Relaxed structures: MnFe6Ni

In MnFe6Ni, every Ni atom was replaced by Co, Pd or Pt. Each began in the structure of MnFe6Ni, and the atoms and the lattice relaxed within its symmetry.

MnFe6Ni (Pmm2), spin-polarized, relaxed in PBEsol (VASP):
{"group": "Pmm2", "cell": {"a": 2.796, "b": 3.954, "c": 7.875}, "sites": [["Fe", "1a", 0, 0, 0.4999], ["Fe", "1a", 0, 0, 0.9996], ["Fe", "1b", 0, 0.5, 0.2465], ["Fe", "1c", 0.5, 0, 0.2517], ["Fe", "1c", 0.5, 0, 0.7471], ["Fe", "1d", 0.5, 0.5, 0.9997], ["Mn", "1b", 0, 0.5, 0.7551], ["Ni", "1d", 0.5, 0.5, 0.5003]]}

MnFe6Co (Pmm2), spin-polarized, relaxed in r2SCAN (VASP):
{"group": "Pmm2", "cell": {"a": 2.87, "b": 4.083, "c": 8.145}, "sites": [["Co", "1d", 0.5, 0.5, 0.4932], ["Fe", "1a", 0, 0, 0.5018], ["Fe", "1a", 0, 0, 0.9987], ["Fe", "1b", 0, 0.5, 0.2566], ["Fe", "1c", 0.5, 0, 0.2471], ["Fe", "1c", 0.5, 0, 0.7564], ["Fe", "1d", 0.5, 0.5, 0.0049], ["Mn", "1b", 0, 0.5, 0.7412]]}

MnFe6Co (Pmm2), spin-polarized, relaxed in PBEsol (VASP):
{"group": "Pmm2", "cell": {"a": 2.773, "b": 3.954, "c": 7.893}, "sites": [["Co", "1d", 0.5, 0.5, 0.5002], ["Fe", "1a", 0, 0, 0.5003], ["Fe", "1a", 0, 0, 0.9998], ["Fe", "1b", 0, 0.5, 0.2491], ["Fe", "1c", 0.5, 0, 0.2499], ["Fe", "1c", 0.5, 0, 0.7492], ["Fe", "1d", 0.5, 0.5, 0.9989], ["Mn", "1b", 0, 0.5, 0.7526]]}

MnFe6Pd (Pmm2), spin-polarized, relaxed in PBEsol (VASP):
{"group": "Pmm2", "cell": {"a": 2.843, "b": 4.066, "c": 8.039}, "sites": [["Fe", "1a", 0, 0, 0.5006], ["Fe", "1a", 0, 0, 0.9996], ["Fe", "1b", 0, 0.5, 0.2343], ["Fe", "1c", 0.5, 0, 0.2478], ["Fe", "1c", 0.5, 0, 0.7521], ["Fe", "1d", 0.5, 0.5, 0.0009], ["Mn", "1b", 0, 0.5, 0.7654], ["Pd", "1d", 0.5, 0.5, 0.4993]]}

MnFe6Pt (Pmm2), held on the lattice of MnFe6Ni, spin-polarized, relaxed in r2SCAN (VASP):
{"group": "Pmm2", "cell": {"a": 2.857, "b": 4.106, "c": 8.114}, "sites": [["Fe", "1a", 0, 0, 0.5007], ["Fe", "1a", 0, 0, 0.9984], ["Fe", "1b", 0, 0.5, 0.2377], ["Fe", "1c", 0.5, 0, 0.2462], ["Fe", "1c", 0.5, 0, 0.7524], ["Fe", "1d", 0.5, 0.5, 0.0066], ["Mn", "1b", 0, 0.5, 0.7613], ["Pt", "1d", 0.5, 0.5, 0.4967]]}

MnFe6Pt (Pmm2), held on the lattice of MnFe6Ni, spin-polarized, relaxed in PBEsol (VASP):
{"group": "Pmm2", "cell": {"a": 2.796, "b": 3.954, "c": 7.875}, "sites": [["Fe", "1a", 0, 0, 0.4988], ["Fe", "1a", 0, 0, 0.9996], ["Fe", "1b", 0, 0.5, 0.2342], ["Fe", "1c", 0.5, 0, 0.2468], ["Fe", "1c", 0.5, 0, 0.7526], ["Fe", "1d", 0.5, 0.5, 0.0003], ["Mn", "1b", 0, 0.5, 0.7665], ["Pt", "1d", 0.5, 0.5, 0.5011]]}
